Relaxed structures: NbW3S8

A uniaxial stress strained NbW3S8 along [010]. Positive strain is tensile. Indices refer to the conventional cell of the ordered crystal (Cm). On the hexagonal axes of the simpler crystal in which Nb and W aren't told apart, [010] is of the type <11-20>. The atoms and the rest of the lattice relaxed, so that the only stress is the imposed one.

NbW3S8 (Cm), -1% uniaxial strain along [010], relaxed in r2SCAN+D3(BJ) (VASP):
{"group": "Cm", "cell": {"a": 11.179, "b": 6.376, "c": 6.321, "beta": 106.9}, "sites": [["Nb", "2a", 0.4993, 0.5, 0.9982], ["S", "2a", 0.2882, 0.5, 0.7411], ["S", "2a", 0.2916, 0, 0.7449], ["S", "2a", 0.3727, 0.5, 0.2552], ["S", "2a", 0.3749, 0, 0.2508], ["S", "4b", 0.042, 0.2535, 0.7406], ["S", "4b", 0.1267, 0.2536, 0.2551], ["W", "2a", 0.0005, 0.5, 0.9981], ["W", "4b", 0.249, 0.2513, 0.998]]}

NbW3S8 (Cm), -1% uniaxial strain along [010], relaxed in rev-vdW-DF2 (VASP):
{"group": "Cm", "cell": {"a": 11.174, "b": 6.373, "c": 6.315, "beta": 106.89}, "sites": [["Nb", "2a", 0.4993, 0.5, 0.9982], ["S", "2a", 0.2879, 0.5, 0.7379], ["S", "2a", 0.2911, 0, 0.7417], ["S", "2a", 0.3734, 0.5, 0.2583], ["S", "2a", 0.3754, 0, 0.254], ["S", "4b", 0.0415, 0.2533, 0.7375], ["S", "4b", 0.1271, 0.2534, 0.2582], ["W", "2a", 0.0005, 0.5, 0.9981], ["W", "4b", 0.2489, 0.2513, 0.9981]]}

NbW3S8 (Cm), -2% uniaxial strain along [010], relaxed in r2SCAN+D3(BJ) (VASP):
{"group": "Cm", "cell": {"a": 11.202, "b": 6.312, "c": 6.328, "beta": 106.77}, "sites": [["Nb", "2a", 0.0011, 0, 0.0018], ["S", "2a", 0.1251, 0.5, 0.7489], ["S", "2a", 0.1276, 0, 0.7445], ["S", "2a", 0.2078, 0.5, 0.2554], ["S", "2a", 0.2115, 0, 0.2593], ["S", "4b", 0.3735, 0.2466, 0.7445], ["S", "4b", 0.4575, 0.2468, 0.2598], ["W", "2a", 0.4995, 0, 0.0019], ["W", "4b", 0.2513, 0.2489, 0.002]]}

NbW3S8 (Cm), -2% uniaxial strain along [010], relaxed in rev-vdW-DF2 (VASP):
{"group": "Cm", "cell": {"a": 11.198, "b": 6.309, "c": 6.322, "beta": 106.75}, "sites": [["Nb", "2a", 0.0011, 0, 0.0018], ["S", "2a", 0.1247, 0.5, 0.7457], ["S", "2a", 0.127, 0, 0.7414], ["S", "2a", 0.2082, 0.5, 0.2586], ["S", "2a", 0.2118, 0, 0.2624], ["S", "4b", 0.3731, 0.2469, 0.7414], ["S", "4b", 0.4581, 0.247, 0.2629], ["W", "2a", 0.4996, 0, 0.0019], ["W", "4b", 0.2514, 0.2489, 0.002]]}

NbW3S8 (Cm), -3% uniaxial strain along [010], relaxed in r2SCAN+D3(BJ) (VASP):
{"group": "Cm", "cell": {"a": 11.226, "b": 6.247, "c": 6.334, "beta": 106.65}, "sites": [["Nb", "2a", 0.0015, 0, 0.0018], ["S", "2a", 0.1251, 0.5, 0.7485], ["S", "2a", 0.1279, 0, 0.7441], ["S", "2a", 0.2072, 0.5, 0.2558], ["S", "2a", 0.2112, 0, 0.2596], ["S", "4b", 0.3737, 0.2469, 0.7441], ["S", "4b", 0.4572, 0.2471, 0.2602], ["W", "2a", 0.4996, 0, 0.0019], ["W", "4b", 0.2516, 0.2491, 0.002]]}

NbW3S8 (Cm), -3% uniaxial strain along [010], relaxed in rev-vdW-DF2 (VASP):
{"group": "Cm", "cell": {"a": 11.222, "b": 6.244, "c": 6.328, "beta": 106.62}, "sites": [["Nb", "2a", 0.0016, 0, 0.0018], ["S", "2a", 0.1247, 0.5, 0.7454], ["S", "2a", 0.1273, 0, 0.741], ["S", "2a", 0.2077, 0.5, 0.2589], ["S", "2a", 0.2114, 0, 0.2627], ["S", "4b", 0.3733, 0.2472, 0.741], ["S", "4b", 0.4576, 0.2473, 0.2633], ["W", "2a", 0.4997, 0, 0.0019], ["W", "4b", 0.2516, 0.2491, 0.002]]}

NbW3S8 (Cm), -3% uniaxial strain along [010], other dimensions held, relaxed in r2SCAN+D3(BJ) (VASP):
{"group": "Cm", "cell": {"a": 11.155, "b": 6.247, "c": 6.317, "beta": 107.05}, "sites": [["Nb", "2a", 0.0013, 0, 0.0018], ["S", "2a", 0.1239, 0.5, 0.7469], ["S", "2a", 0.1265, 0, 0.7423], ["S", "2a", 0.2087, 0.5, 0.2575], ["S", "2a", 0.2125, 0, 0.2613], ["S", "4b", 0.3724, 0.2469, 0.7424], ["S", "4b", 0.4586, 0.247, 0.2619], ["W", "2a", 0.4996, 0, 0.0019], ["W", "4b", 0.2514, 0.249, 0.002]]}

NbW3S8 (Cm), -3% uniaxial strain along [010], other dimensions held, relaxed in rev-vdW-DF2 (VASP):
{"group": "Cm", "cell": {"a": 11.15, "b": 6.244, "c": 6.308, "beta": 107.05}, "sites": [["Nb", "2a", 0.0014, 0, 0.0018], ["S", "2a", 0.1234, 0.5, 0.7436], ["S", "2a", 0.1258, 0, 0.7391], ["S", "2a", 0.2092, 0.5, 0.2608], ["S", "2a", 0.2128, 0, 0.2646], ["S", "4b", 0.372, 0.2471, 0.7392], ["S", "4b", 0.4592, 0.2473, 0.2652], ["W", "2a", 0.4996, 0, 0.0019], ["W", "4b", 0.2515, 0.249, 0.002]]}
